Crystal record: PtCoAl (C2/m)

This crystal was derived from PtNiGa (C2/m) by replacing Ni by Co, then replacing Ga by Al.

Method
Our DFT code relaxed the cell in PBEsol, with our DFT code's soft PAW datasets, plane waves to 420 eV, Gaussian smearing of 0.1 eV. That geometry also served for r2SCAN (VASP) and TM (VASP). A copy was also relaxed with the machine-learned potential MACE-MPA-0.

Computing times, on virtual CPUs of a shared AMD EPYC server
Method | k-points | One run
PBEsol (our DFT code) | 11×11×8 | 94 s on 2 CPUs
r2SCAN (VASP) | 11×11×8 | not given
TM (VASP) | 11×11×8 | not given
MACE-MPA-0 | n/a | under 1 s on 1 CPU
PBEsol+DMFT (w2dynamics) | 10×10×6 | not given
One run is the wall time to compute the 6-atom cell from scratch, at fixed geometry with those k-points, plus any analysis of its bands, orbitals and charges, which differs between methods. DMFT's k-points and times are for primitive cells, which can have fewer atoms, and one run covers its bands and all the iterations of its loop.

TM is Tao and Mo's meta-GGA, which comes from an expansion of the density matrix. The density of states is a broadened average over interpolated bands, and can be 20% or more from the value at the Fermi level itself. The spins were started parallel, and another order may lie lower.

Structure
Monoclinic, C2/m (No. 12), with a = 8.025 Å, b = 3.834 Å, c = 5.157 Å, β = 102.7°
Co 2a (0, 0, 0), 2c (0, 0, 1/2)
Al 4i (0.652, 0, 0.315)
Pt 4i (0.327, 0, 0.187)

Properties
Property | Method and value
Formation energy (eV/atom) | PBEsol gives −0.585, MACE-MPA-0 gives −0.581
Spin moment per atom (μB) | PBEsol gives 0.35, r2SCAN gives 0.44, TM gives 0.37
Volume per atom (Å³) | PBEsol gives 12.90, MACE-MPA-0 gives 13.36
Bulk modulus (GPa) | PBEsol gives 207, MACE-MPA-0 gives 192
Density of states at E_F (states/eV per atom) | PBEsol gives 0.90, r2SCAN gives 0.53, TM gives 0.54
Shear modulus (GPa) | PBEsol gives 85, MACE-MPA-0 gives 62
Debye temperature from elasticity (K) | PBEsol gives 377, MACE-MPA-0 gives 327

It has no band gap in PBEsol, and the states at the Fermi level are mainly Co d. The hybrid HSEsol in our DFT code has no result, as it relaxes the parent to another structure. The hybrid HSE06 in our DFT code has no result, as it relaxes the parent to another structure. Dynamical mean-field theory (PBEsol+DMFT in w2dynamics; U = 7.3 eV and J = 0.88 eV on Co d) describes the paramagnet at 600 K. Such results depend on U and J. The paramagnet is a metal whose quasiparticles are damped, so its mass enhancement is rough. It has a mass enhancement of 2.6 and unscreened d moments of up to 1.1 μB.

Stability
At 0 K, PBEsol finds no imaginary vibration at the zone centre.